Relaxed structures: ZnGeAs2

In ZnGeAs2, every Zn atom was replaced by Cu or Sn. Each began in the structure of ZnGeAs2, and the atoms and the lattice relaxed within its symmetry.

ZnGeAs2 (I-42d), relaxed in mBEEF (VASP):
{"group": "I-42d", "cell": {"a": 5.71, "c": 11.174}, "sites": [["As", "8d", 0.2464, 0.75, 0.625], ["Ge", "4b", 0, 0, 0.5], ["Zn", "4a", 0, 0, 0]]}

ZnGeAs2 (I-42d), relaxed in WC (SIESTA):
{"group": "I-42d", "cell": {"a": 5.715, "c": 11.309}, "sites": [["As", "8d", 0.2482, 0.75, 0.125], ["Ge", "4b", 0, 0, 0.5], ["Zn", "4a", 0, 0, 0]]}

CuGeAs2 (I-42d), relaxed in HISS (our DFT code):
{"group": "I-42d", "cell": {"a": 5.605, "c": 10.754}, "sites": [["As", "8d", 0.2401, 0.75, 0.125], ["Cu", "4a", 0, 0, 0], ["Ge", "4b", 0, 0, 0.5]]}

CuGeAs2 (I-42d), relaxed in HSE06 (our DFT code):
{"group": "I-42d", "cell": {"a": 5.627, "c": 10.843}, "sites": [["As", "8d", 0.2378, 0.75, 0.125], ["Cu", "4a", 0, 0, 0], ["Ge", "4b", 0, 0, 0.5]]}

SnGeAs2 (I-42d), unstable to distortion according to a learned potential, relaxed in LDA (GPAW):
{"group": "I-42d", "cell": {"a": 6.853, "c": 7.917}, "sites": [["As", "8d", 0.2112, 0.75, 0.625], ["Ge", "4b", 0, 0, 0.5], ["Sn", "4a", 0, 0, 0]]}

SnGeAs2 (I-42d), unstable to distortion according to a learned potential, relaxed in WC (SIESTA):
{"group": "I-42d", "cell": {"a": 6.988, "c": 8.086}, "sites": [["As", "8d", 0.209, 0.75, 0.625], ["Ge", "4b", 0, 0, 0.5], ["Sn", "4a", 0, 0, 0]]}

SnGeAs2 (I-42d), held on the lattice of ZnGeAs2, relaxed in PBEsol (our DFT code):
{"group": "I-42d", "cell": {"a": 5.655, "c": 11.187}, "sites": [["As", "8d", 0.2185, 0.75, 0.625], ["Ge", "4b", 0, 0, 0.5], ["Sn", "4a", 0, 0, 0]]}

SnGeAs2 (I-42d), held on the lattice of ZnGeAs2, relaxed in r2SCAN (our DFT code):
{"group": "I-42d", "cell": {"a": 5.673, "c": 11.2}, "sites": [["As", "8d", 0.2173, 0.75, 0.625], ["Ge", "4b", 0, 0, 0.5], ["Sn", "4a", 0, 0, 0]]}

SnGeAs2 (I-42d), held on the lattice of ZnGeAs2, relaxed in HISS (our DFT code):
{"group": "I-42d", "cell": {"a": 5.66, "c": 11.135}, "sites": [["As", "8d", 0.22, 0.75, 0.625], ["Ge", "4b", 0, 0, 0.5], ["Sn", "4a", 0, 0, 0]]}

SnGeAs2 (I-42d), held on the lattice of ZnGeAs2, relaxed in HSE06 (our DFT code):
{"group": "I-42d", "cell": {"a": 5.701, "c": 11.216}, "sites": [["As", "8d", 0.2189, 0.75, 0.625], ["Ge", "4b", 0, 0, 0.5], ["Sn", "4a", 0, 0, 0]]}
